Relaxed structures: La3Pt4Ge2

Films of La3Pt4Ge2 with (010) faces were cut to different thicknesses. Each has the bulk's composition, and bare surfaces. Indices refer to the conventional cell of the ordered crystal (C2/m). The in-plane lattice was held at the bulk's, and all atoms relaxed.

The (010) surface of La3Pt4Ge2 (C2/m), 4.3 Å film, relaxed in PBEsol:
18
Lattice="8.6227 0.0008 0 -3.2128 10.6584 0 0 0 15.1607" pbc="T T F"
La -1.606 5.329 5.875
Pt 3.924 4.726 6.363
Pt 1.486 5.933 6.363
Ge 1.886 0.624 6.608
Ge 3.524 10.035 6.608
Pt -0.412 1.461 7.107
Pt 5.822 9.198 7.107
La 5.068 1.887 7.172
La 0.342 8.772 7.172
La 1.948 3.443 7.989
La 3.462 7.216 7.989
Pt 7.428 3.869 8.054
Pt -2.018 6.79 8.054
Ge 5.13 4.706 8.552
Ge 0.28 5.953 8.552
Pt 3.092 0.604 8.797
Pt 2.318 10.055 8.797
La 0 0 9.286

The (010) surface of La3Pt4Ge2 (C2/m), 6.5 Å film, relaxed in PBEsol:
27
Lattice="8.6227 0.0008 0 -3.2128 10.6584 0 0 0 17.3215" pbc="T T F"
Ge 2.442 1.827 6.299
Ge 2.968 8.832 6.299
La 5.577 1.34 6.621
Pt 3.433 4.153 6.637
Pt 1.977 6.506 6.637
La -0.167 9.319 6.621
Pt 0.003 2.268 6.661
La -1.606 5.329 6.73
Pt 5.407 8.391 6.661
La 0 0 8.661
Pt 3.237 0.949 8.661
Pt 7.019 3.14 8.661
Ge 4.671 3.626 8.661
La 1.456 3.778 8.661
La 3.954 6.881 8.661
Ge 0.739 7.033 8.661
Pt -1.61 7.52 8.661
Pt 2.173 9.71 8.661
La -1.606 5.329 10.591
La 5.577 1.34 10.701
Pt 0.003 2.268 10.661
Pt 3.433 4.153 10.684
Pt 1.977 6.506 10.684
Pt 5.407 8.391 10.661
La -0.167 9.319 10.701
Ge 2.442 1.827 11.023
Ge 2.968 8.832 11.023

The (010) surface of La3Pt4Ge2 (C2/m), 8.6 Å film, relaxed in PBEsol:
36
Lattice="8.6227 0.0008 0 -3.2128 10.6584 0 0 0 19.4822" pbc="T T F"
Ge 2.444 1.936 6.203
Ge 2.966 8.723 6.203
La 5.479 1.571 6.662
Pt 0.094 2.37 6.665
Pt 3.569 4.172 6.725
Pt 1.841 6.488 6.725
Pt 5.316 8.289 6.665
La -0.069 9.088 6.662
La -1.606 5.329 6.79
Pt 3.125 0.777 8.421
Pt 2.285 9.882 8.421
La 0 0 8.466
Pt 7.11 3.054 8.636
Pt -1.7 7.606 8.636
La 1.672 3.653 8.804
Ge 4.93 4.167 8.764
Ge 0.48 6.492 8.764
La 3.738 7.006 8.804
Ge 2.087 1.162 10.718
La 5.345 1.677 10.678
La 0.065 8.982 10.678
Ge 3.323 9.497 10.718
Pt -0.094 2.276 10.846
Pt 5.504 8.383 10.846
La -1.606 5.329 11.016
Pt 3.891 4.553 11.062
Pt 1.519 6.106 11.062
La 0 0 12.693
Pt 3.447 1.158 12.757
Pt 6.922 2.96 12.817
La 1.537 3.759 12.82
La 3.873 6.901 12.82
Pt -1.513 7.699 12.817
Pt 1.963 9.501 12.757
Ge 4.573 3.394 13.279
Ge 0.837 7.265 13.279
